Relaxed structures: MnIrB2P2

In MnIrB2P2, one B atom in 12 (6-fold site) was replaced by C or S. All runs used one cell of 36 atoms, in which the atoms and the lattice relaxed.

S substituting for B (6-fold site) in MnIrB2P2 (P1), 1 in 12, spin-polarized, relaxed in PBEsol:
36
Lattice="5.0038 -0.4521 5.6985 -4.645 6.5592 -0.8066 -7.9731 0.2305 3.9891" pbc="T T T"
P -1.34 0.042 0.814
B -2.4 1.679 1.051
B -2.211 4.663 1.297
Ir -5.33 5.012 1.608
Ir -4.355 1.324 1.837
Ir -0.394 1.465 2.448
B -10.067 6.6 2.386
P -6.562 1.872 2.562
P -7.371 4.923 2.739
B -4.911 3.242 2.943
P -3.35 4.793 2.854
P -2.717 1.522 3.464
B -1.237 3.043 3.663
B -1.288 0.025 3.818
P 1.446 1.358 3.945
Mn -7.267 0.494 4.122
Mn -7.082 3.267 4.237
P -9.362 3.39 4.292
P -9.865 6.543 4.348
Mn -3.041 3.437 4.578
Mn -2.859 6.171 4.612
P -5.125 3.299 5.034
Mn -2.847 -0.029 5.244
B -6.407 1.689 5.542
B -6.219 4.882 5.493
P -0.574 -0.096 5.688
P -1.041 2.94 5.665
Mn 1.298 2.93 5.766
B -2.234 4.627 6.012
Ir -8.165 4.494 6.253
B -2.201 1.598 6.434
Ir -4.469 1.721 6.602
Ir -4.186 4.584 6.872
P -6.561 4.647 7.921
S -4.101 -0.064 8.177
B -5.159 3.173 8.183
